Mg2Co2Ge (P4/mbm)

The starting structure is a calculated one from the Alexandria database (agm002992503).

How was it computed?
The geometry is from r2SCAN (our DFT code, 500 eV cutoff) under symmetry constraints. Values from PBEsol (our DFT code), the machine-learned potential SevenNet-0 and the hybrid HSEsol (our DFT code) follow a separate relaxation.

Computing times, on virtual CPUs of a shared AMD EPYC server
Method | k-points | One run
r2SCAN (our DFT code) | 6×6×8 | 2.2 min on 1 CPU
r2SCAN (VASP) | 6×6×8 | not given
PBEsol (our DFT code) | 6×6×8 | 84 s on 1 CPU
r2SCAN+rVV10 (our DFT code) | 6×6×8 | 73 s on 1 CPU
HSEsol (our DFT code) | 6×6×8 | 62 s on 16 CPUs
HSE06 (our DFT code) | 6×6×8 | 67 s on 16 CPUs
SevenNet-0 | n/a | under 1 s on 1 CPU
PBEsol+DMFT (w2dynamics) | 8×6×6 | not given
One run is the wall time to compute the 10-atom cell from scratch, at fixed geometry with those k-points, plus any analysis of its bands, orbitals and charges, which differs between methods. DMFT's k-points and times are for primitive cells, which can have fewer atoms, and one run covers its bands and all the iterations of its loop.

r2SCAN tends to overstate a metal's moments. HSEsol tends to make a metal's bands too wide and its moments too large, so a GGA is often nearer to measurement. HSEsol is HSE06's screened hybrid on PBEsol in place of PBE. The density of states is a broadened average over interpolated bands, and can be 20% or more from the value at the Fermi level itself. The spins were started parallel, and another order may lie lower.

Where are the atoms?
The crystal is tetragonal (P4/mbm). Its primitive cell in fractional coordinates:
a, b, c = 5.904, 5.904, 4.218 Å; α, β, γ = 90°, 90°, 90°
Mg 0.1691 0.6691 0
Mg 0.8309 0.3309 0
Mg 0.3309 0.1691 0
Mg 0.6691 0.8309 0
Co 0.3652 0.8652 0.5
Co 0.6348 0.1348 0.5
Co 0.1348 0.3652 0.5
Co 0.8652 0.6348 0.5
Ge 0 0 0.5
Ge 0.5 0.5 0.5

What does the calculation predict?
Formation energy (eV/atom): r2SCAN gives −0.034, PBEsol gives −0.155, SevenNet-0 gives −0.130
Bulk modulus (GPa): PBEsol gives 112
Density of states within 0.4 eV of E_F (states/eV per atom): r2SCAN gives 0.55, PBEsol gives 0.64, HSEsol gives 0.28
Shear modulus (GPa): PBEsol gives 55

What is known of its stability?
At 0 K, PBEsol finds no imaginary vibration at the zone centre, though SevenNet-0 finds it unstable against strain.